Relaxed structures: InSb

The crystal structure of InSb was changed from wurtzite to Cmcm or Cmc21. The composition was held, and the atoms and the lattice relaxed within each structure's symmetry.

InSb (Cmcm), relaxed in PBE:
{"group": "Cmcm", "cell": {"a": 6.102, "b": 6.255, "c": 18.452}, "sites": [["In", "4c", 0, 0.0706, 0.75], ["In", "8f", 0, 0.4313, 0.5911], ["Sb", "4c", 0, 0.4324, 0.25], ["Sb", "8f", 0, 0.0674, 0.0753]]}
